Crystal record: WTeO6 (R32)

WTeO6 was derived from TeO3 (R-3c) by making a 2 + 2 superlattice of Te and W (0001) planes.

PBEsol: plane-wave DFT, gave the structure
r2SCANh: hybrid DFT, at the PBEsol geometry
SevenNet-0: machine-learned potential, relaxed for itself

Computing times, on virtual CPUs of a shared Intel Xeon (Granite Rapids) server
Method | k-points | One run
PBEsol | 7×7×7 | 3.3 min on 1 CPU
r2SCAN | 7×7×7 | 1.8 min on 1 CPU
r2SCANh | 4×4×4 | 5.8 min on 2 CPUs
SevenNet-0 | n/a | under 1 s on 1 CPU
One run is the wall time to compute the 16-atom cell from scratch, at fixed geometry with those k-points, plus any analysis of its bands, orbitals and charges, which differs between methods.

Spin-orbit coupling is left out of the properties listed below, though the crystal holds Te and W.

The crystal is trigonal (R32). Its primitive cell in extended XYZ format, in Å:
16
Lattice="5.0876 0 0 -2.5438 4.406 0 -2.5438 -1.4687 8.7564" pbc="T T T"
O 0.422 1.469 1.095
O -1.881 2.937 5.473
O -1.483 3.307 1.095
O -1.603 0.161 5.473
O 1.061 4.037 1.095
O 0.941 1.308 5.473
O 2.003 0.011 3.282
O -0.541 1.457 7.664
O 1.552 2.666 3.282
O 1.533 -0.26 7.664
O -1.011 1.729 3.282
O -0.991 -1.197 7.664
W 0 2.937 8.731
W 0 2.937 2.214
Te -2.544 1.469 4.399
Te 0 0 6.547

Te has 6 O at 1.91 to 1.94 Å; W has 6 O at 1.89 to 1.90 Å.

At 0 K, PBEsol finds no imaginary vibration at the zone centre.

Band gap (eV): PBEsol gives 1.74, r2SCANh gives 2.98
Formation energy (eV/atom): PBEsol gives −1.529
Volume per atom (Å³): PBEsol gives 12.27, SevenNet-0 gives 12.82
Bulk modulus (GPa): PBEsol gives 76, SevenNet-0 gives 70
Harmonic-mean electron mass (m_e): PBEsol gives 0.479
Harmonic-mean hole mass (m_e): PBEsol gives 4.28

In PBEsol the gap is direct in this ordered cell; the valence edge is mainly O p; the conduction edge is mainly O p and W d.